Relaxed structures: Sc5Se4

One point defect at a time was put into Sc5Se4: Sc vacancy (4-fold site); Sc vacancy (5-fold site); Se vacancy. The perfect cell has 27 atoms. Its lattice was held, and the atoms relaxed.

Sc5Se4 (I4/m), relaxed in r2SCAN+SOC:
{"group": "I4/m", "cell": {"a": 10.53, "c": 3.764}, "sites": [["Sc", "2a", 0, 0, 0], ["Sc", "8h", 0.1135, 0.2111, 0.5], ["Se", "8h", 0.0764, 0.7516, 0]]}

A neutral Sc vacancy (4-fold site) in Sc5Se4 (I4/m), 27-atom cell, relaxed in r2SCAN:
{"group": "I4/m", "cell": {"a": 10.53, "c": 11.292}, "sites": [["Sc", "4e", 0, 0, 0.3527], ["Sc", "8h", 0.1097, 0.7833, 0.5], ["Sc", "16i", 0.1075, 0.797, 0.1626], ["Se", "8h", 0.0749, 0.2476, 0], ["Se", "16i", 0.0822, 0.2489, 0.3331]]}

A neutral Sc vacancy (4-fold site) in Sc5Se4 (I4/m), 27-atom cell, relaxed in PBEsol:
{"group": "I4/m", "cell": {"a": 10.455, "c": 11.081}, "sites": [["Sc", "4e", 0, 0, 0.3511], ["Sc", "8h", 0.1117, 0.7828, 0.5], ["Sc", "16i", 0.1096, 0.7951, 0.1634], ["Se", "8h", 0.0739, 0.2465, 0], ["Se", "16i", 0.0803, 0.2488, 0.3332]]}

A neutral Sc vacancy (5-fold site) in Sc5Se4 (I4/m), 27-atom cell, relaxed in r2SCAN:
26
Lattice="-5.265 -5.265 5.6459 5.265 -5.265 -5.6459 5.265 -5.265 5.6459" pbc="T T T"
Se 6.139 -7.82 -1.876
Sc 5.239 -5.32 -1.913
Se 2.64 -6.044 -1.832
Se 2.615 -9.714 -0.008
Sc 4.095 -7.495 -0.011
Sc 3.028 -4.07 0.044
Se 0.874 -2.555 -0.006
Sc -0.026 -0.055 0.031
Sc 2.263 -11.718 1.882
Sc 8.249 -9.395 1.882
Sc 1.166 -8.361 1.882
Se 6.089 -7.862 1.882
Se 2.647 -6.124 1.882
Sc 5.233 -5.275 1.882
Sc -3.016 -6.408 3.727
Sc 3.028 -4.07 3.72
Sc 6.45 -13.558 3.767
Se 2.615 -9.714 3.772
Se -0.826 -7.953 3.756
Sc 4.095 -7.495 3.775
Sc 1.185 -8.293 5.643
Se 2.64 -6.044 5.596
Se 4.439 -13.218 5.653
Sc 2.249 -11.673 5.683
Se 2.596 -9.691 7.528
Se -0.785 -7.912 7.528

A neutral Sc vacancy (5-fold site) in Sc5Se4 (I4/m), 27-atom cell, relaxed in PBEsol:
26
Lattice="-5.2276 -5.2276 5.5405 5.2276 -5.2276 -5.5405 5.2276 -5.2276 5.5405" pbc="T T T"
Se 6.069 -7.77 -1.852
Sc 5.205 -5.279 -1.89
Se 2.635 -6.006 -1.813
Se 2.593 -9.66 -0.006
Sc 4.055 -7.45 -0.002
Sc 2.992 -4.029 0.026
Se 0.841 -2.542 0.005
Sc -0.023 -0.052 0.044
Sc 2.261 -11.647 1.847
Sc 8.185 -9.306 1.847
Sc 1.174 -8.278 1.847
Se 6.03 -7.802 1.847
Se 2.63 -6.054 1.847
Sc 5.199 -5.233 1.847
Sc 6.415 -13.458 3.707
Se 2.593 -9.66 3.7
Se -0.809 -7.896 3.683
Sc 4.055 -7.45 3.696
Sc -2.99 -6.38 3.657
Sc 2.992 -4.029 3.668
Sc 1.188 -8.231 5.528
Se 2.635 -6.006 5.506
Se 4.418 -13.124 5.551
Sc 2.238 -11.608 5.578
Se 2.579 -9.624 7.387
Se -0.772 -7.863 7.387

A neutral Se vacancy in Sc5Se4 (I4/m), 27-atom cell, relaxed in r2SCAN:
26
Lattice="-5.265 -5.265 5.6459 5.265 -5.265 -5.6459 5.265 -5.265 5.6459" pbc="T T T"
Se 6.069 -7.874 -1.887
Se 2.665 -6.07 -1.893
Se 2.616 -9.717 -0.029
Sc 4.072 -7.501 -0.037
Sc 3.033 -4.079 -0.002
Se 0.804 -2.609 0.005
Sc 2.204 -11.691 1.882
Sc 8.316 -9.334 1.882
Sc 1.204 -8.326 1.882
Se 6.069 -7.876 1.882
Se 2.678 -6.098 1.882
Sc -1.244 -2.317 1.882
Sc 6.46 -13.574 3.717
Sc -3.044 -6.43 3.737
Sc 0.003 -10.518 3.792
Se 2.616 -9.717 3.793
Se -0.804 -7.899 3.774
Sc 4.072 -7.501 3.801
Sc 3.033 -4.079 3.766
Se 4.461 -13.164 5.636
Sc 2.221 -11.695 5.673
Sc 1.195 -8.309 5.692
Se 2.665 -6.07 5.657
Sc 0.044 -10.502 7.528
Se -0.85 -7.919 7.528
Sc 0.003 -10.518 11.263

A neutral Se vacancy in Sc5Se4 (I4/m), 27-atom cell, relaxed in PBEsol:
26
Lattice="-5.2276 -5.2276 5.5405 5.2276 -5.2276 -5.5405 5.2276 -5.2276 5.5405" pbc="T T T"
Se 6.011 -7.821 -1.852
Se 2.645 -6.019 -1.86
Se 2.597 -9.664 -0.029
Sc 4.029 -7.45 -0.023
Sc 3.007 -4.033 -0.002
Se 0.784 -2.593 0.006
Sc 2.206 -11.629 1.847
Sc 8.245 -9.254 1.847
Sc 1.212 -8.253 1.847
Se 6.018 -7.809 1.847
Se 2.652 -6.03 1.847
Sc -1.239 -2.311 1.847
Sc 6.417 -13.466 3.676
Sc 0.001 -10.451 3.711
Se 2.597 -9.664 3.723
Se -0.784 -7.848 3.698
Sc 4.029 -7.45 3.717
Sc -3.014 -6.402 3.677
Sc 3.007 -4.033 3.695
Se 4.444 -13.075 5.536
Sc 2.213 -11.63 5.557
Sc 1.189 -8.239 5.558
Se 2.645 -6.019 5.554
Sc 0.031 -10.431 7.387
Se -0.811 -7.861 7.387
Sc 0.001 -10.451 11.064

A neutral Se vacancy in Sc5Se4 (I4/m), 27-atom cell, relaxed in r2SCAN+SOC:
26
Lattice="-5.2649 -5.2649 5.6454 5.2649 -5.2649 -5.6454 5.2649 -5.2649 5.6454" pbc="T T T"
Se 6.069 -7.872 -1.889
Se 2.666 -6.069 -1.893
Se 2.616 -9.718 -0.03
Sc 4.072 -7.503 -0.04
Sc 3.033 -4.078 -0.003
Se 0.804 -2.607 0.007
Sc 2.208 -11.689 1.882
Sc 8.313 -9.333 1.882
Sc 1.205 -8.325 1.882
Se 6.067 -7.876 1.882
Se 2.682 -6.099 1.882
Sc -1.248 -2.32 1.882
Sc 6.46 -13.573 3.717
Sc -3.044 -6.431 3.735
Sc 0.003 -10.517 3.79
Se 2.616 -9.718 3.793
Se -0.804 -7.899 3.773
Sc 4.072 -7.503 3.804
Sc 3.033 -4.078 3.767
Se 4.461 -13.164 5.636
Sc 2.221 -11.696 5.674
Sc 1.195 -8.308 5.692
Se 2.666 -6.069 5.657
Sc 0.045 -10.501 7.527
Se -0.85 -7.921 7.527
Sc 0.003 -10.517 11.264
